Relaxed structures: Cd3ZnSTe3

Biaxial strain was applied to Cd3ZnSTe3 in the (11-20) plane. Positive strain is tensile. Indices refer to the conventional cell of the ordered crystal (R3m). The atoms and the rest of the lattice relaxed, so that the only stress is the imposed one.

Cd3ZnSTe3 (R3m), relaxed in r2SCAN+D3(BJ):
{"group": "R3m", "cell": {"a": 4.405, "c": 43.411}, "sites": [["Cd", "3a", 0, 0, 0.254], ["Cd", "3a", 0, 0, 0.7513], ["Cd", "3a", 0, 0, 0.9942], ["S", "3a", 0, 0, 0.3122], ["Te", "3a", 0, 0, 0.0591], ["Te", "3a", 0, 0, 0.562], ["Te", "3a", 0, 0, 0.8159], ["Zn", "3a", 0, 0, 0.5014]]}

Cd3ZnSTe3 (R3m), -3% biaxial strain in the (11-20) plane, relaxed in HSE06:
{"group": "Cm", "cell": {"a": 7.465, "b": 4.566, "c": 14.354, "beta": 99.98}, "sites": [["Cd", "2a", 0.2434, 0.5, 0.2516], ["Cd", "2a", 0.2483, 0, 0.7609], ["Cd", "2a", 0.4897, 0.5, 0.981], ["S", "2a", 0.315, 0, 0.9385], ["Te", "2a", 0.0618, 0, 0.1786], ["Te", "2a", 0.0667, 0.5, 0.6881], ["Te", "2a", 0.3233, 0.5, 0.4485], ["Zn", "2a", 0.0019, 0.5, 0.5027]]}

Cd3ZnSTe3 (R3m), -3% biaxial strain in the (11-20) plane, relaxed in PBEsol:
{"group": "Cm", "cell": {"a": 7.377, "b": 4.521, "c": 14.191, "beta": 99.98}, "sites": [["Cd", "2a", 0.2434, 0.5, 0.252], ["Cd", "2a", 0.2475, 0, 0.7614], ["Cd", "2a", 0.4885, 0.5, 0.98], ["S", "2a", 0.3156, 0, 0.9394], ["Te", "2a", 0.0622, 0, 0.1782], ["Te", "2a", 0.0663, 0.5, 0.6877], ["Te", "2a", 0.3244, 0.5, 0.449], ["Zn", "2a", 0.0022, 0.5, 0.5024]]}

Cd3ZnSTe3 (R3m), -3% biaxial strain in the (11-20) plane, relaxed in r2SCAN:
{"group": "Cm", "cell": {"a": 7.448, "b": 4.561, "c": 14.331, "beta": 99.98}, "sites": [["Cd", "2a", 0.2434, 0.5, 0.252], ["Cd", "2a", 0.2472, 0, 0.7611], ["Cd", "2a", 0.4887, 0.5, 0.9803], ["S", "2a", 0.3153, 0, 0.9388], ["Te", "2a", 0.0621, 0, 0.1783], ["Te", "2a", 0.0659, 0.5, 0.6877], ["Te", "2a", 0.3245, 0.5, 0.4491], ["Zn", "2a", 0.0029, 0.5, 0.5028]]}

Cd3ZnSTe3 (R3m), -1.5% biaxial strain in the (11-20) plane, relaxed in HSE06:
{"group": "Cm", "cell": {"a": 7.58, "b": 4.502, "c": 14.576, "beta": 99.98}, "sites": [["Cd", "2a", 0.2476, 0.5, 0.2524], ["Cd", "2a", 0.2513, 0, 0.7614], ["Cd", "2a", 0.4924, 0.5, 0.9822], ["S", "2a", 0.3135, 0, 0.9373], ["Te", "2a", 0.0606, 0, 0.1782], ["Te", "2a", 0.0643, 0.5, 0.6873], ["Te", "2a", 0.3189, 0.5, 0.4477], ["Zn", "2a", 0.0014, 0.5, 0.5035]]}

Cd3ZnSTe3 (R3m), -1.5% biaxial strain in the (11-20) plane, relaxed in PBEsol:
{"group": "Cm", "cell": {"a": 7.491, "b": 4.453, "c": 14.41, "beta": 99.98}, "sites": [["Cd", "2a", 0.248, 0.5, 0.2529], ["Cd", "2a", 0.2511, 0, 0.7618], ["Cd", "2a", 0.4917, 0.5, 0.9814], ["S", "2a", 0.3139, 0, 0.9379], ["Te", "2a", 0.0609, 0, 0.1778], ["Te", "2a", 0.0641, 0.5, 0.6868], ["Te", "2a", 0.3192, 0.5, 0.4482], ["Zn", "2a", 0.0011, 0.5, 0.5032]]}

Cd3ZnSTe3 (R3m), -1.5% biaxial strain in the (11-20) plane, relaxed in r2SCAN:
{"group": "Cm", "cell": {"a": 7.563, "b": 4.494, "c": 14.553, "beta": 99.98}, "sites": [["Cd", "2a", 0.2478, 0.5, 0.2529], ["Cd", "2a", 0.2509, 0, 0.7615], ["Cd", "2a", 0.4918, 0.5, 0.9816], ["S", "2a", 0.3135, 0, 0.9375], ["Te", "2a", 0.0607, 0, 0.1778], ["Te", "2a", 0.0639, 0.5, 0.6868], ["Te", "2a", 0.3196, 0.5, 0.4484], ["Zn", "2a", 0.0018, 0.5, 0.5036]]}

Cd3ZnSTe3 (R3m), +1.5% biaxial strain in the (11-20) plane, relaxed in HSE06:
{"group": "Cm", "cell": {"a": 7.811, "b": 4.39, "c": 15.02, "beta": 99.98}, "sites": [["Cd", "2a", 0.2539, 0.5, 0.2536], ["Cd", "2a", 0.2562, 0, 0.762], ["Cd", "2a", 0.4955, 0.5, 0.9841], ["S", "2a", 0.3109, 0, 0.9352], ["Te", "2a", 0.0581, 0, 0.1775], ["Te", "2a", 0.0605, 0.5, 0.6862], ["Te", "2a", 0.3133, 0.5, 0.4465], ["Zn", "2a", 0.0016, 0.5, 0.505]]}

Cd3ZnSTe3 (R3m), +1.5% biaxial strain in the (11-20) plane, relaxed in PBEsol:
{"group": "Cm", "cell": {"a": 7.719, "b": 4.334, "c": 14.849, "beta": 99.98}, "sites": [["Cd", "2a", 0.254, 0.5, 0.2543], ["Cd", "2a", 0.2565, 0, 0.7623], ["Cd", "2a", 0.496, 0.5, 0.9836], ["S", "2a", 0.3109, 0, 0.9355], ["Te", "2a", 0.0576, 0, 0.1772], ["Te", "2a", 0.0601, 0.5, 0.6855], ["Te", "2a", 0.3133, 0.5, 0.4469], ["Zn", "2a", 0.0017, 0.5, 0.5048]]}

Cd3ZnSTe3 (R3m), +1.5% biaxial strain in the (11-20) plane, relaxed in r2SCAN:
{"group": "Cm", "cell": {"a": 7.793, "b": 4.377, "c": 14.996, "beta": 99.98}, "sites": [["Cd", "2a", 0.004, 0, 0.0163], ["Cd", "2a", 0.2436, 0.5, 0.2379], ["Cd", "2a", 0.2459, 0, 0.7457], ["S", "2a", 0.1891, 0.5, 0.0649], ["Te", "2a", 0.1868, 0, 0.5529], ["Te", "2a", 0.4398, 0, 0.3145], ["Te", "2a", 0.4422, 0.5, 0.8228], ["Zn", "2a", 0.4986, 0, 0.495]]}

Cd3ZnSTe3 (R3m), +3% biaxial strain in the (11-20) plane, relaxed in HSE06:
{"group": "Cm", "cell": {"a": 7.927, "b": 4.343, "c": 15.242, "beta": 99.98}, "sites": [["Cd", "2a", 0.0044, 0, 0.0152], ["Cd", "2a", 0.2418, 0.5, 0.2378], ["Cd", "2a", 0.2437, 0, 0.746], ["S", "2a", 0.1899, 0.5, 0.0658], ["Te", "2a", 0.1882, 0, 0.554], ["Te", "2a", 0.441, 0, 0.3142], ["Te", "2a", 0.443, 0.5, 0.8226], ["Zn", "2a", 0.4981, 0, 0.4944]]}

Cd3ZnSTe3 (R3m), +3% biaxial strain in the (11-20) plane, relaxed in PBEsol:
{"group": "Cm", "cell": {"a": 7.833, "b": 4.283, "c": 15.069, "beta": 99.98}, "sites": [["Cd", "2a", 0.2564, 0.5, 0.2547], ["Cd", "2a", 0.2585, 0, 0.7626], ["Cd", "2a", 0.4969, 0.5, 0.9843], ["S", "2a", 0.3098, 0, 0.9344], ["Te", "2a", 0.0563, 0, 0.177], ["Te", "2a", 0.0584, 0.5, 0.6851], ["Te", "2a", 0.3114, 0.5, 0.4464], ["Zn", "2a", 0.0022, 0.5, 0.5055]]}

Cd3ZnSTe3 (R3m), +3% biaxial strain in the (11-20) plane, relaxed in r2SCAN:
{"group": "Cm", "cell": {"a": 7.908, "b": 4.328, "c": 15.218, "beta": 99.98}, "sites": [["Cd", "2a", 0.2566, 0.5, 0.2547], ["Cd", "2a", 0.2585, 0, 0.7622], ["Cd", "2a", 0.4968, 0.5, 0.9844], ["S", "2a", 0.31, 0, 0.9341], ["Te", "2a", 0.0567, 0, 0.1771], ["Te", "2a", 0.0587, 0.5, 0.685], ["Te", "2a", 0.3114, 0.5, 0.4467], ["Zn", "2a", 0.0014, 0.5, 0.5057]]}

Cd3ZnSTe3 (R3m), +3% biaxial strain in the (11-20) plane, relaxed in r2SCAN+D3(BJ):
{"group": "Cm", "cell": {"a": 7.859, "b": 4.297, "c": 15.133, "beta": 99.97}, "sites": [["Cd", "2a", 0.0025, 0, 0.0156], ["Cd", "2a", 0.2412, 0.5, 0.2375], ["Cd", "2a", 0.2432, 0, 0.745], ["S", "2a", 0.1903, 0.5, 0.0656], ["Te", "2a", 0.1891, 0, 0.5534], ["Te", "2a", 0.4416, 0, 0.3152], ["Te", "2a", 0.4436, 0.5, 0.8232], ["Zn", "2a", 0.4985, 0, 0.4944]]}

Cd3ZnSTe3 (R3m), +3% biaxial strain in the (11-20) plane, other dimensions held, relaxed in HSE06:
{"group": "Cm", "cell": {"a": 7.927, "b": 4.443, "c": 15.242, "beta": 99.98}, "sites": [["Cd", "2a", 0.0054, 0, 0.0155], ["Cd", "2a", 0.2438, 0.5, 0.2384], ["Cd", "2a", 0.2462, 0, 0.7468], ["S", "2a", 0.189, 0.5, 0.0656], ["Te", "2a", 0.1863, 0, 0.5536], ["Te", "2a", 0.4393, 0, 0.3134], ["Te", "2a", 0.4417, 0.5, 0.822], ["Zn", "2a", 0.4983, 0, 0.4946]]}

Cd3ZnSTe3 (R3m), +3% biaxial strain in the (11-20) plane, other dimensions held, relaxed in PBEsol:
{"group": "Cm", "cell": {"a": 7.833, "b": 4.391, "c": 15.069, "beta": 99.98}, "sites": [["Cd", "2a", 0.2539, 0.5, 0.2538], ["Cd", "2a", 0.2562, 0, 0.7618], ["Cd", "2a", 0.4952, 0.5, 0.984], ["S", "2a", 0.3109, 0, 0.9346], ["Te", "2a", 0.058, 0, 0.1778], ["Te", "2a", 0.0603, 0.5, 0.6859], ["Te", "2a", 0.3137, 0.5, 0.4468], ["Zn", "2a", 0.0018, 0.5, 0.5053]]}

Cd3ZnSTe3 (R3m), +3% biaxial strain in the (11-20) plane, other dimensions held, relaxed in r2SCAN:
{"group": "Cm", "cell": {"a": 7.908, "b": 4.433, "c": 15.218, "beta": 99.98}, "sites": [["Cd", "2a", 0.0048, 0, 0.0159], ["Cd", "2a", 0.2437, 0.5, 0.2384], ["Cd", "2a", 0.246, 0, 0.7462], ["S", "2a", 0.1891, 0.5, 0.0657], ["Te", "2a", 0.1864, 0, 0.5529], ["Te", "2a", 0.4396, 0, 0.3141], ["Te", "2a", 0.4419, 0.5, 0.8223], ["Zn", "2a", 0.4986, 0, 0.4944]]}
